Relaxed structures: PtNi3GeSi3

Hydrostatic pressure was applied to PtNi3GeSi3. The atoms and the lattice relaxed at each pressure.

PtNi3GeSi3 (Pm), relaxed in PBEsol (VASP):
{"group": "Pm", "cell": {"a": 5.268, "b": 3.433, "c": 5.731, "beta": 90.36}, "sites": [["Ge", "1a", 0.1938, 0, 0.5701], ["Ni", "1a", 0.0011, 0, 0.1929], ["Ni", "1a", 0.5161, 0, 0.3026], ["Ni", "1b", 0.5001, 0.5, 0.6894], ["Pt", "1b", 0.9881, 0.5, 0.8212], ["Si", "1a", 0.6667, 0, 0.9242], ["Si", "1b", 0.3252, 0.5, 0.0956], ["Si", "1b", 0.8088, 0.5, 0.404]]}

PtNi3GeSi3 (Pm), at 2 GPa, relaxed in PBEsol (VASP):
{"group": "Pm", "cell": {"a": 5.249, "b": 3.424, "c": 5.704, "beta": 90.38}, "sites": [["Ge", "1a", 0.1934, 0, 0.5702], ["Ni", "1a", 0.0017, 0, 0.1924], ["Ni", "1a", 0.5167, 0, 0.3035], ["Ni", "1b", 0.4996, 0.5, 0.6887], ["Pt", "1b", 0.9877, 0.5, 0.8215], ["Si", "1a", 0.6657, 0, 0.9239], ["Si", "1b", 0.3258, 0.5, 0.0963], ["Si", "1b", 0.8095, 0.5, 0.4035]]}

PtNi3GeSi3 (Pm), at 4 GPa, relaxed in PBEsol (VASP):
{"group": "Pm", "cell": {"a": 5.232, "b": 3.414, "c": 5.679, "beta": 90.39}, "sites": [["Ge", "1a", 0.193, 0, 0.5703], ["Ni", "1a", 0.0022, 0, 0.1919], ["Ni", "1a", 0.5173, 0, 0.3043], ["Ni", "1b", 0.4991, 0.5, 0.688], ["Pt", "1b", 0.9873, 0.5, 0.8218], ["Si", "1a", 0.6647, 0, 0.9236], ["Si", "1b", 0.3263, 0.5, 0.0969], ["Si", "1b", 0.8102, 0.5, 0.4031]]}

PtNi3GeSi3 (Pm), at 8 GPa, relaxed in PBEsol (VASP):
{"group": "Pm", "cell": {"a": 5.2, "b": 3.397, "c": 5.631, "beta": 90.42}, "sites": [["Ge", "1a", 0.1921, 0, 0.5705], ["Ni", "1a", 0.0032, 0, 0.191], ["Ni", "1a", 0.5184, 0, 0.3058], ["Ni", "1b", 0.4982, 0.5, 0.6868], ["Pt", "1b", 0.9865, 0.5, 0.8225], ["Si", "1a", 0.6628, 0, 0.9231], ["Si", "1b", 0.3274, 0.5, 0.0981], ["Si", "1b", 0.8114, 0.5, 0.4022]]}
